Crystal record: Ni2NbAl9 (C2/m)

Ni2NbAl9 was built from Ti2NbAl9 (C2/m; itself made from TiAl3 by substitution) by replacing Ti by Ni.

How was it computed?
The geometry is from PBEsol (420 eV cutoff) under symmetry constraints. Values from the machine-learned potential PET-OMat-S and r2SCAN follow a separate relaxation.

Computing times, on virtual CPUs of a shared Intel Xeon (Granite Rapids) server
Method | k-points | One run
PBEsol | 9×9×3 | 79 s on 1 CPU
r2SCAN | 9×9×3 | 74 s on 1 CPU
PET-OMat-S | n/a | under 1 s on 1 CPU
One run is the wall time to compute the 12-atom cell from scratch, at fixed geometry with those k-points, plus any analysis of its bands, orbitals and charges, which differs between methods.

A machine-learned potential finds that this structure, once disturbed, distorts and gains at least 12 meV per atom. The density of states is a broadened average over interpolated bands, and can be 20% or more from the value at the Fermi level itself. The properties listed below are for a state with no moment on Ni.

What does the calculation predict?
Property | Method and value
Formation energy (eV/atom) | PBEsol gives −0.246, PET-OMat-S gives −0.249, r2SCAN gives −0.261
Volume per atom (Å³) | PBEsol gives 14.61, PET-OMat-S gives 14.88, r2SCAN gives 14.61
Bulk modulus (GPa) | PET-OMat-S gives 111
Density of states within 0.4 eV of E_F (states/eV per atom) | PBEsol gives 0.39, r2SCAN gives 0.35

It has no band gap in PBEsol.

What is known of its stability?
At 0 K, PET-OMat-S finds it unstable, with imaginary vibration in a supercell of 48 atoms (down to 79i cm⁻¹).

Where are the atoms?
The crystal is monoclinic (C2/m). Its primitive cell in POSCAR format:
Ni2NbAl9
1.0
4.5635 -1.9121 -0.1552
4.5635 1.9121 -0.1552
-4.9119 0 10.2139
Al Ni Nb
9 2 1
Direct
0.511 0.511 0.1811
0.7558 0.7558 0.0861
0.2645 0.2645 0.2584
0.5 0.5 0.5
0.7647 0.7647 0.4256
0.2353 0.2353 0.5744
0.489 0.489 0.8189
0.7355 0.7355 0.7416
0.2442 0.2442 0.9139
0.02 0.02 0.3287
0.98 0.98 0.6713
0 0 0